Relaxed structures: GeSi5N8

One point defect at a time was put into GeSi5N8: N vacancy (site 3 of 8); N interstitial. The perfect cell has 42 atoms. Its lattice was held, and the atoms relaxed.

A neutral N vacancy (site 3 of 8) in GeSi5N8 (Pm), 42-atom cell, relaxed in PBE:
41
Lattice="0 -7.7213 0 0 3.8479 6.722 -8.869 0 0" pbc="T T T"
N -5.916 -5.275 0.209
N -2.953 -5.275 0.209
N 0 -5.264 0.203
Si -7.398 -5.257 1.178
Si -4.435 -5.262 1.176
Si -1.471 -5.257 1.178
Si -4.435 -2.259 1.593
Si -7.364 -2.171 1.648
Si -1.505 -2.171 1.648
N -5.855 -1.398 2.053
N -3.014 -1.398 2.053
N -4.435 -3.869 2.234
N -7.399 -3.836 2.236
N -1.47 -3.836 2.236
N -7.413 0.984 2.159
N -4.435 1.041 2.215
N -1.456 0.984 2.159
Si 0 0.013 2.615
Si -5.914 0.211 2.716
Si -2.955 0.211 2.716
Si -7.394 -4.067 3.966
Si -4.435 -4.06 3.963
Si -1.475 -4.067 3.966
N -5.914 -4.863 4.419
N -2.955 -4.863 4.419
N 0 -4.872 4.421
N -5.927 -0.056 4.446
N -2.942 -0.056 4.446
N 0 -0.129 4.383
N -7.39 -2.498 4.737
N -4.435 -2.486 4.737
N -1.479 -2.498 4.737
Si 0 -1.67 5.186
Si -5.914 -1.641 5.177
Si -2.955 -1.641 5.177
Ge 0 1.362 5.522
Ge -5.924 1.409 5.569
Ge -2.945 1.409 5.569
N -4.435 1.442 6.598
N -7.417 1.499 6.624
N -1.452 1.499 6.624

A neutral N interstitial in GeSi5N8 (Pm), 42-atom cell, spin-polarized, relaxed in PBE:
43
Lattice="0 -7.7213 0 0 3.8479 6.722 -8.869 0 0" pbc="T T T"
N -5.903 -5.322 0.199
N -2.966 -5.322 0.199
N 0 -5.78 0.397
Si -7.36 -5.358 1.179
Si -1.509 -5.358 1.179
Si -4.434 -5.32 1.173
Si -7.376 -2.264 1.6
Si -4.434 -2.289 1.604
Si -1.493 -2.264 1.6
N -5.899 -1.479 2.109
N -2.97 -1.479 2.11
N 0 -1.448 2.062
N -7.401 -3.908 2.163
N -4.434 -3.912 2.208
N -1.468 -3.908 2.163
N -7.309 0.96 2.192
N -4.435 0.963 2.2
N -1.56 0.96 2.192
Si 0 0.224 2.502
Si -5.887 0.146 2.751
Si -2.982 0.146 2.751
Si -7.356 -4.087 3.898
Si -4.434 -4.1 3.936
Si -1.513 -4.087 3.898
N -0.002 0.392 4.222
N -5.902 -4.929 4.346
N -2.967 -4.929 4.346
N 0 -4.668 4.466
N -5.922 -0.097 4.47
N -2.948 -0.097 4.47
N -7.328 -2.57 4.729
N -1.541 -2.57 4.729
N -4.434 -2.534 4.728
Si -5.903 -1.682 5.179
Si -2.966 -1.682 5.179
N 0 -0.398 5.285
Si 0 -2.083 5.386
Ge -5.912 1.394 5.548
Ge -2.957 1.394 5.548
Ge 0 1.609 5.621
N -4.434 1.474 6.601
N -7.358 1.639 6.608
N -1.511 1.639 6.608
